Computed properties of TiPt4 (I4/m)

TiPt4 was modelled from TaNi4 (I4/m) by replacing Ta by Ti, then replacing Ni by Pt.

Method
The geometry is from r2SCAN (500 eV cutoff) under symmetry constraints. Values from the hybrid HSE06, PBEsol and the machine-learned potential SevenNet-l3i5 follow a separate relaxation.

Computing times, on virtual CPUs of a shared AMD EPYC server
Method | k-points | One run
r2SCAN | 11×11×11 | 72 s on 1 CPU
PBEsol | 11×11×11 | 44 s on 1 CPU
r2SCAN+rVV10 | 11×11×11 | 43 s on 1 CPU
HSE06 | 9×9×9 | 31 s on 8 CPUs
SevenNet-l3i5 | n/a | under 1 s on 1 CPU
PBEsol+DMFT (w2dynamics) | 12×12×12 | not given
One run is the wall time to compute the 5-atom cell from scratch, at fixed geometry with those k-points, plus any analysis of its bands, orbitals and charges, which differs between methods. DMFT's k-points and times are for primitive cells, which can have fewer atoms, and one run covers its bands and all the iterations of its loop.

HSE06 tends to make a metal's bands too wide and its moments too large, so a GGA is often nearer to measurement. The density of states is a broadened average over interpolated bands, and can be 20% or more from the value at the Fermi level itself.

Properties
Property | r2SCAN | HSE06 | PBEsol | SevenNet-l3i5
Formation energy (eV/atom) | −0.654 | −0.708 | −0.623 | −0.731
Volume per atom (Å³) | 15.22 | 15.09 | 14.95 | 15.45
Bulk modulus (GPa) | n/a | 256 | 263 | 231
Density of states within 0.4 eV of E_F (states/eV per atom) | 1.06 | 0.82 | 1.10 | n/a
Shear modulus (GPa) | n/a | 81 | 95 | 67
Debye temperature from elasticity (K) | n/a | 286 | 309 | 261

It has no band gap in r2SCAN, and the states at the Fermi level are mainly Pt d and Ti d. It has none in HSE06 either. Dynamical mean-field theory (PBEsol+DMFT in w2dynamics; U = 3.7 eV and J = 0.57 eV on Ti d) describes the paramagnet at 600 K. Such results depend on U and J. The paramagnet is a Fermi liquid. It has a mass enhancement of 1.0 and no large unscreened d moment.

Stability
At 0 K, r2SCAN finds no imaginary vibration at the zone centre.

Structure
The crystal is tetragonal (I4/m). Its primitive cell in POSCAR format:
TiPt4
1.0
-3.1097 3.1097 1.9669
3.1097 -3.1097 1.9669
3.1097 3.1097 -1.9669
Pt Ti
4 1
Direct
0.2018 0.3989 0.6006
0.7982 0.6011 0.3994
0.6011 0.2018 0.8029
0.3989 0.7982 0.1971
0 0 0